Relaxed structures: AgSbS2

In AgSbS2, every Ag atom was replaced by Cu or Au. Each began in the structure of AgSbS2, and the atoms and the lattice relaxed within its symmetry.

AgSbS2 (C2/c), relaxed in PBE (VASP):
{"group": "C2/c", "cell": {"a": 12.919, "b": 4.662, "c": 13.263, "beta": 98.68}, "sites": [["Ag", "4a", 0, 0, 0], ["Ag", "4e", 0, 0.4988, 0.25], ["S", "8f", 0.1084, 0.3071, 0.9147], ["S", "8f", 0.1443, 0.1526, 0.1981], ["Sb", "8f", 0.2457, 0.0268, 0.3736]]}

AuSbS2 (C2/c), held on the lattice of AgSbS2, relaxed in PBE (VASP):
{"group": "C2/c", "cell": {"a": 12.919, "b": 4.662, "c": 13.263, "beta": 98.68}, "sites": [["Au", "4a", 0, 0, 0], ["Au", "4e", 0, 0.2996, 0.75], ["S", "8f", 0.1071, 0.2625, 0.9085], ["S", "8f", 0.1473, 0.1989, 0.198], ["Sb", "8f", 0.2485, 0.0909, 0.369]]}
